Relaxed structures: InGaZnO4

In InGaZnO4, every Zn atom was replaced by Mg or Cd. Each began in the structure of InGaZnO4, and the atoms and the lattice relaxed within its symmetry.

InGaZnO4 (R3m), relaxed in optB88-vdW (CP2K):
{"group": "R3m", "cell": {"a": 3.366, "c": 26.141}, "sites": [["Ga", "3a", 0, 0, 0.2128], ["In", "3a", 0, 0, 0.9969], ["O", "3a", 0, 0, 0.1364], ["O", "3a", 0, 0, 0.2888], ["O", "3a", 0, 0, 0.7048], ["O", "3a", 0, 0, 0.8791], ["Zn", "3a", 0, 0, 0.7812]]}

InGaMgO4 (R3m), relaxed in optB88-vdW (CP2K):
{"group": "R3m", "cell": {"a": 3.392, "c": 25.595}, "sites": [["Ga", "3a", 0, 0, 0.2122], ["In", "3a", 0, 0, 0.9983], ["Mg", "3a", 0, 0, 0.7851], ["O", "3a", 0, 0, 0.1347], ["O", "3a", 0, 0, 0.2885], ["O", "3a", 0, 0, 0.7059], ["O", "3a", 0, 0, 0.8753]]}

InGaCdO4 (R3m), relaxed in optB88-vdW (CP2K):
{"group": "R3m", "cell": {"a": 3.431, "c": 27.497}, "sites": [["Cd", "3a", 0, 0, 0.7776], ["Ga", "3a", 0, 0, 0.2158], ["In", "3a", 0, 0, 0.9914], ["O", "3a", 0, 0, 0.1447], ["O", "3a", 0, 0, 0.2883], ["O", "3a", 0, 0, 0.6977], ["O", "3a", 0, 0, 0.8845]]}

InGaCdO4 (R3m), held on the lattice of InGaZnO4, relaxed in optB88-vdW (CP2K):
{"group": "R3m", "cell": {"a": 3.366, "c": 26.142}, "sites": [["Cd", "3a", 0, 0, 0.7777], ["Ga", "3a", 0, 0, 0.2158], ["In", "3a", 0, 0, 0.9916], ["O", "3a", 0, 0, 0.1438], ["O", "3a", 0, 0, 0.289], ["O", "3a", 0, 0, 0.6974], ["O", "3a", 0, 0, 0.8848]]}
